Relaxed structures: SrNi2Si2

In SrNi2Si2, every Si atom was replaced by Ga, Sn or Pb. Each began in the structure of SrNi2Si2, and the atoms and the lattice relaxed within its symmetry.

SrNi2Si2 (I4/mmm), relaxed in PBEsol (our DFT code):
{"group": "I4/mmm", "cell": {"a": 4.035, "c": 9.924}, "sites": [["Ni", "4d", 0, 0.5, 0.25], ["Si", "4e", 0, 0, 0.3608], ["Sr", "2a", 0, 0, 0]]}

SrNi2Si2 (I4/mmm), relaxed in vdW-DF3-opt2 (Quantum ESPRESSO):
{"group": "I4/mmm", "cell": {"a": 4.066, "c": 9.96}, "sites": [["Ni", "4d", 0, 0.5, 0.25], ["Si", "4e", 0, 0, 0.3605], ["Sr", "2a", 0, 0, 0]]}

SrNi2Si2 (I4/mmm), relaxed in HSE06 (our DFT code):
{"group": "I4/mmm", "cell": {"a": 4.087, "c": 10.078}, "sites": [["Ni", "4d", 0, 0.5, 0.25], ["Si", "4e", 0, 0, 0.3506], ["Sr", "2a", 0, 0, 0]]}

SrNi2Ga2 (I4/mmm), relaxed in PBEsol (our DFT code):
{"group": "I4/mmm", "cell": {"a": 4.132, "c": 10.332}, "sites": [["Ga", "4e", 0, 0, 0.3606], ["Ni", "4d", 0, 0.5, 0.25], ["Sr", "2a", 0, 0, 0]]}

SrNi2Ga2 (I4/mmm), relaxed in HSE06 (our DFT code) (doubtful: it relaxed to a cell whose proportions differ from the given one's by over 8%):
{"group": "I4/mmm", "cell": {"a": 4.357, "c": 9.732}, "sites": [["Ga", "4e", 0, 0, 0.3473], ["Ni", "4d", 0, 0.5, 0.25], ["Sr", "2a", 0, 0, 0]]}

SrNi2Sn2 (I4/mmm), unstable to distortion according to a learned potential, relaxed in PBEsol (our DFT code):
{"group": "I4/mmm", "cell": {"a": 4.432, "c": 10.669}, "sites": [["Ni", "4d", 0, 0.5, 0.25], ["Sn", "4e", 0, 0, 0.3589], ["Sr", "2a", 0, 0, 0]]}

SrNi2Sn2 (I4/mmm), unstable to distortion according to a learned potential, relaxed in HSE06 (our DFT code):
{"group": "I4/mmm", "cell": {"a": 4.533, "c": 10.496}, "sites": [["Ni", "4d", 0, 0.5, 0.25], ["Sn", "4e", 0, 0, 0.3529], ["Sr", "2a", 0, 0, 0]]}

SrNi2Pb2 (I4/mmm), unstable to distortion according to a learned potential, relaxed in PBEsol (our DFT code):
{"group": "I4/mmm", "cell": {"a": 4.551, "c": 10.892}, "sites": [["Ni", "4d", 0, 0.5, 0.25], ["Pb", "4e", 0, 0, 0.3569], ["Sr", "2a", 0, 0, 0]]}

SrNi2Pb2 (I4/mmm), unstable to distortion according to a learned potential, relaxed in vdW-DF3-opt2 (Quantum ESPRESSO):
{"group": "I4/mmm", "cell": {"a": 4.589, "c": 10.918}, "sites": [["Ni", "4d", 0, 0.5, 0.25], ["Pb", "4e", 0, 0, 0.3567], ["Sr", "2a", 0, 0, 0]]}

SrNi2Pb2 (I4/mmm), unstable to distortion according to a learned potential, relaxed in HSE06 (our DFT code):
{"group": "I4/mmm", "cell": {"a": 4.684, "c": 10.603}, "sites": [["Ni", "4d", 0, 0.5, 0.25], ["Pb", "4e", 0, 0, 0.3491], ["Sr", "2a", 0, 0, 0]]}

SrNi2Ga2 (I4/mmm), held on the lattice of SrNi2Si2, relaxed in r2SCAN (our DFT code):
{"group": "I4/mmm", "cell": {"a": 4.056, "c": 10.195}, "sites": [["Ga", "4e", 0, 0, 0.364], ["Ni", "4d", 0, 0.5, 0.25], ["Sr", "2a", 0, 0, 0]]}

SrNi2Ga2 (I4/mmm), held on the lattice of SrNi2Si2, relaxed in PBEsol (our DFT code):
{"group": "I4/mmm", "cell": {"a": 4.035, "c": 9.924}, "sites": [["Ga", "4e", 0, 0, 0.3667], ["Ni", "4d", 0, 0.5, 0.25], ["Sr", "2a", 0, 0, 0]]}

SrNi2Ga2 (I4/mmm), held on the lattice of SrNi2Si2, relaxed in HSE06 (our DFT code):
{"group": "I4/mmm", "cell": {"a": 4.1, "c": 10.031}, "sites": [["Ga", "4e", 0, 0, 0.3623], ["Ni", "4d", 0, 0.5, 0.25], ["Sr", "2a", 0, 0, 0]]}
